Relaxed structures: Cd2HgTe3

One point defect at a time was put into Cd2HgTe3: Cd vacancy (site 4 of 4); Hg vacancy (site 1 of 2); H interstitial. The perfect cell has 36 atoms. Its lattice was held, and the atoms relaxed.

A neutral Cd vacancy (site 4 of 4) in Cd2HgTe3 (P3m1), 36-atom cell, relaxed in r2SCAN:
{"group": "P31m", "cell": {"a": 8.04, "c": 22.718}, "sites": [["Cd", "1a", 0, 0, 0.3336], ["Cd", "2b", "1/3", "2/3", 0.3334], ["Cd", "2b", "1/3", "2/3", 0.8274], ["Cd", "3c", 0, 0.3236, 0.9938], ["Cd", "3c", 0, 0.6653, 0.6742], ["Hg", "3c", 0, 0.3338, 0.5041], ["Hg", "3c", 0, 0.6669, 0.1641], ["Te", "1a", 0, 0, 0.4595], ["Te", "1a", 0, 0, 0.9477], ["Te", "2b", "1/3", "2/3", 0.4592], ["Te", "2b", "1/3", "2/3", 0.9564], ["Te", "3c", 0, 0.3328, 0.1217], ["Te", "3c", 0, 0.3329, 0.6286], ["Te", "3c", 0, 0.6666, 0.2909], ["Te", "3c", 0, 0.6877, 0.7971]]}

A neutral Cd vacancy (site 4 of 4) in Cd2HgTe3 (P3m1), 36-atom cell, relaxed in PBEsol:
{"group": "P31m", "cell": {"a": 7.961, "c": 22.485}, "sites": [["Cd", "1a", 0, 0, 0.6662], ["Cd", "2b", "1/3", "2/3", 0.1732], ["Cd", "2b", "1/3", "2/3", 0.6664], ["Cd", "3c", 0, 0.3345, 0.3247], ["Cd", "3c", 0, 0.6784, 0.0072], ["Hg", "3c", 0, 0.3333, 0.8364], ["Hg", "3c", 0, 0.6661, 0.4953], ["Te", "1a", 0, 0, 0.0564], ["Te", "1a", 0, 0, 0.5401], ["Te", "2b", "1/3", "2/3", 0.044], ["Te", "2b", "1/3", "2/3", 0.5404], ["Te", "3c", 0, 0.3073, 0.2013], ["Te", "3c", 0, 0.3334, 0.7095], ["Te", "3c", 0, 0.6669, 0.3704], ["Te", "3c", 0, 0.6675, 0.8794]]}

A neutral Hg vacancy (site 1 of 2) in Cd2HgTe3 (P3m1), 36-atom cell, relaxed in r2SCAN:
{"group": "P31m", "cell": {"a": 8.04, "c": 22.718}, "sites": [["Cd", "1a", 0, 0, 0.6675], ["Cd", "2b", "1/3", "2/3", 0.6673], ["Cd", "3c", 0, 0.3259, 0.3272], ["Cd", "3c", 0, 0.3337, 0.8371], ["Cd", "3c", 0, 0.6655, 0.0075], ["Hg", "2b", "1/3", "2/3", 0.1565], ["Hg", "3c", 0, 0.6671, 0.4978], ["Te", "1a", 0, 0, 0.2828], ["Te", "1a", 0, 0, 0.7934], ["Te", "2b", "1/3", "2/3", 0.289], ["Te", "2b", "1/3", "2/3", 0.7932], ["Te", "3c", 0, 0.3331, 0.4551], ["Te", "3c", 0, 0.3333, 0.9622], ["Te", "3c", 0, 0.6666, 0.6245], ["Te", "3c", 0, 0.6906, 0.1313]]}

A neutral Hg vacancy (site 1 of 2) in Cd2HgTe3 (P3m1), 36-atom cell, relaxed in PBEsol:
{"group": "P31m", "cell": {"a": 7.961, "c": 22.485}, "sites": [["Cd", "1a", 0, 0, 0.3325], ["Cd", "2b", "1/3", "2/3", 0.3326], ["Cd", "3c", 0, 0.3344, 0.9916], ["Cd", "3c", 0, 0.6663, 0.1624], ["Cd", "3c", 0, 0.6772, 0.6737], ["Hg", "2b", "1/3", "2/3", 0.8426], ["Hg", "3c", 0, 0.3332, 0.5027], ["Te", "1a", 0, 0, 0.2063], ["Te", "1a", 0, 0, 0.7219], ["Te", "2b", "1/3", "2/3", 0.2065], ["Te", "2b", "1/3", "2/3", 0.711], ["Te", "3c", 0, 0.3057, 0.8676], ["Te", "3c", 0, 0.3335, 0.3759], ["Te", "3c", 0, 0.6667, 0.0371], ["Te", "3c", 0, 0.6672, 0.5459]]}

A neutral H interstitial in Cd2HgTe3 (P3m1), 36-atom cell, relaxed in r2SCAN:
37
Lattice="6.9633 -4.0202 0 6.9633 4.0202 0 0 0 22.7176" pbc="T T T"
Cd 6.956 -3.981 0.018
Cd 4.65 0.039 0.018
Cd 9.284 0.026 0.005
Te 6.951 -3.998 2.844
Te 4.654 0.022 2.844
Te 9.284 -0.008 2.827
Hg 2.321 -1.338 3.652
Hg 6.964 -1.323 3.764
Hg 11.604 -1.323 3.764
Te 9.284 2.64 6.527
Te 6.972 -1.338 6.632
Te 11.597 -1.338 6.632
Cd 2.321 1.285 7.445
Cd 4.635 -2.668 7.509
Cd 6.971 1.352 7.509
Te 2.321 0.854 10.284
Te 4.635 -2.524 10.366
Te 6.97 1.496 10.366
H 9.284 -1.445 10.754
Hg 4.854 0.088 11.471
Hg 13.714 0.088 11.471
Hg 9.284 0.345 11.508
Te 6.969 -3.929 14.273
Te 4.636 0.091 14.273
Te 9.284 0.076 14.323
Cd 2.321 -1.263 15.218
Cd 6.943 -1.249 15.227
Cd 11.626 -1.249 15.227
Te 2.321 -1.273 18.044
Te 6.961 -1.282 18.048
Te 11.608 -1.282 18.048
Cd 4.638 -2.621 18.981
Cd 9.284 -2.619 18.982
Cd 6.968 1.4 18.981
Te 9.284 -2.652 21.804
Te 4.639 -2.64 21.804
Te 6.967 1.38 21.804

A neutral H interstitial in Cd2HgTe3 (P3m1), 36-atom cell, relaxed in PBEsol:
37
Lattice="6.8943 -3.9804 0 6.8943 3.9804 0 0 0 22.4855" pbc="T T T"
Cd 6.887 -3.94 0.012
Cd 4.604 0.041 0.012
Cd 9.192 0.028 -0.002
Te 6.883 -3.959 2.81
Te 4.608 0.021 2.81
Te 9.192 -0.01 2.793
Hg 2.298 -1.327 3.626
Hg 6.895 -1.31 3.731
Hg 11.49 -1.31 3.731
Te 9.192 2.609 6.46
Te 6.9 -1.331 6.565
Te 4.591 2.65 6.565
Cd 2.298 1.269 7.372
Cd 6.904 1.331 7.442
Cd 11.48 1.331 7.442
Te 2.298 0.82 10.172
Te 4.576 -2.499 10.265
Te 6.914 1.481 10.265
H 9.192 -1.412 10.635
Hg 4.797 0.097 11.348
Hg 13.588 0.097 11.348
Hg 9.192 0.336 11.404
Te 6.899 -3.888 14.126
Te 4.591 0.093 14.127
Te 9.192 0.078 14.182
Cd 2.298 -1.243 15.06
Cd 6.872 -1.237 15.071
Cd 11.513 -1.237 15.071
Te 2.298 -1.259 17.859
Te 6.893 -1.268 17.864
Te 11.492 -1.268 17.864
Cd 4.592 -2.593 18.783
Cd 9.192 -2.593 18.787
Cd 6.898 1.388 18.783
Te 4.593 -2.612 21.579
Te 9.192 -2.625 21.58
Te 6.898 1.368 21.579
